Relaxed structures: V3B2

The amount of Ni in V3B2 was varied, by putting it in place of one V atom (12-fold site) in cells of 20 and 10 atoms. In each cell the atoms and the lattice relaxed.

Ni substituting for V (12-fold site) in V3B2 (P4/mbm), 8.33% Ni, relaxed in r2SCAN:
{"group": "I4/m", "cell": {"a": 8.017, "c": 6.0}, "sites": [["B", "8h", 0.1377, 0.2482, 0], ["B", "8h", 0.1403, 0.2514, 0.5], ["Ni", "2a", 0, 0, 0], ["V", "2b", 0, 0, 0.5], ["V", "4c", 0, 0.5, 0], ["V", "16i", 0.0717, 0.7491, 0.252]]}

Ni substituting for V (12-fold site) in V3B2 (P4/mbm), 8.33% Ni, relaxed in PBEsol:
{"group": "I4/m", "cell": {"a": 7.983, "c": 5.963}, "sites": [["B", "8h", 0.1371, 0.7522, 0], ["B", "8h", 0.14, 0.7485, 0.5], ["Ni", "2a", 0, 0, 0], ["V", "2b", 0, 0, 0.5], ["V", "4c", 0, 0.5, 0], ["V", "16i", 0.0718, 0.251, 0.2525]]}

Ni substituting for V (12-fold site) in V3B2 (P4/mbm), 8.33% Ni, relaxed in HSE06:
{"group": "I4/m", "cell": {"a": 7.978, "c": 5.965}, "sites": [["B", "8h", 0.1381, 0.7511, 0], ["B", "8h", 0.1396, 0.749, 0.5], ["Ni", "2a", 0, 0, 0], ["V", "2b", 0, 0, 0.5], ["V", "4c", 0, 0.5, 0], ["V", "16i", 0.0719, 0.2508, 0.2514]]}

Ni substituting for V (12-fold site) in V3B2 (P4/mbm), 16.7% Ni, relaxed in r2SCAN:
{"group": "P4/m", "cell": {"a": 5.608, "c": 3.029}, "sites": [["B", "4j", 0.1108, 0.3875, 0], ["Ni", "1a", 0, 0, 0], ["V", "1c", 0.5, 0.5, 0], ["V", "4k", 0.1774, 0.6775, 0.5]]}

Ni substituting for V (12-fold site) in V3B2 (P4/mbm), 16.7% Ni, relaxed in PBEsol:
{"group": "P4/m", "cell": {"a": 5.585, "c": 3.013}, "sites": [["B", "4j", 0.1111, 0.3871, 0], ["Ni", "1a", 0, 0, 0], ["V", "1c", 0.5, 0.5, 0], ["V", "4k", 0.1776, 0.6772, 0.5]]}

Ni substituting for V (12-fold site) in V3B2 (P4/mbm), 16.7% Ni, relaxed in HSE06:
{"group": "P4/m", "cell": {"a": 5.585, "c": 3.007}, "sites": [["B", "4j", 0.1111, 0.3876, 0], ["Ni", "1a", 0, 0, 0], ["V", "1c", 0.5, 0.5, 0], ["V", "4k", 0.1773, 0.6775, 0.5]]}
